Relaxed structures: CuCrS2

One point defect at a time was put into CuCrS2: S vacancy (6-fold site); Cu-on-Cr antisite. The perfect cell has 28 atoms. Its lattice was held, and the atoms relaxed.

A neutral S vacancy (6-fold site) in CuCrS2 (R3m), 28-atom cell, spin-polarized, relaxed in r2SCAN (VASP):
{"group": "R3", "cell": {"a": 9.29, "c": 18.345}, "sites": [["Cr", "3a", 0, 0, 0.5709], ["Cr", "9b", 0.0486, 0.2398, 0.2379], ["Cr", "9b", 0.1372, 0.7164, 0.572], ["Cu", "3a", 0, 0, 0.4256], ["Cu", "9b", 0.0521, 0.2372, 0.0908], ["Cu", "9b", 0.1713, 0.1372, 0.7656], ["S", "3a", 0, 0, 0.3052], ["S", "9b", 0.0476, 0.2357, 0.9704], ["S", "9b", 0.0532, 0.2448, 0.4902], ["S", "9b", 0.1409, 0.7192, 0.8243], ["S", "9b", 0.1484, 0.7153, 0.3083]]}

A neutral S vacancy (6-fold site) in CuCrS2 (R3m), 28-atom cell, spin-polarized, relaxed in PBEsol (VASP):
{"group": "R3", "cell": {"a": 9.161, "c": 18.124}, "sites": [["Cr", "3a", 0, 0, 0.4298], ["Cr", "9b", 0.0495, 0.805, 0.0942], ["Cr", "9b", 0.143, 0.4261, 0.4289], ["Cu", "3a", 0, 0, 0.5739], ["Cu", "9b", 0.035, 0.8607, 0.2342], ["Cu", "9b", 0.1486, 0.4301, 0.575], ["S", "3a", 0, 0, 0.6954], ["S", "9b", 0.048, 0.8155, 0.359], ["S", "9b", 0.0534, 0.8067, 0.8425], ["S", "9b", 0.1417, 0.4204, 0.1769], ["S", "9b", 0.1444, 0.43, 0.6964]]}

A neutral Cu-on-Cr antisite in CuCrS2 (R3m), 28-atom cell, spin-polarized, relaxed in r2SCAN (VASP):
{"group": "R3", "cell": {"a": 9.29, "c": 18.345}, "sites": [["Cr", "9b", 0.0473, 0.238, 0.2389], ["Cr", "9b", 0.1416, 0.7154, 0.5713], ["Cu", "3a", 0, 0, 0.4342], ["Cu", "3a", 0, 0, 0.5795], ["Cu", "9b", 0.0408, 0.2356, 0.0916], ["Cu", "9b", 0.1491, 0.7164, 0.4242], ["S", "3a", 0, 0, 0.3093], ["S", "3a", 0, 0, 0.8258], ["S", "9b", 0.0469, 0.2369, 0.9722], ["S", "9b", 0.0495, 0.2458, 0.4892], ["S", "9b", 0.1394, 0.7154, 0.3055], ["S", "9b", 0.1414, 0.7117, 0.826]]}
